Relaxed structures: MoReS4

Biaxial strain was applied to a sheet of MoReS4 in its plane. Positive strain is tensile. Only the atoms relaxed in the strained cells.

A sheet of MoReS4, +1.6% biaxial strain in its plane, relaxed in r2SCAN:
6
Lattice="5.6575 0 0 0 3.2106 0 0 0 16.2758" pbc="T T F"
S 4.719 1.605 6.586
S 1.868 0 6.674
Mo 3.847 0 8.137
Re 0.852 1.605 8.137
S 1.868 0 9.6
S 4.719 1.605 9.688
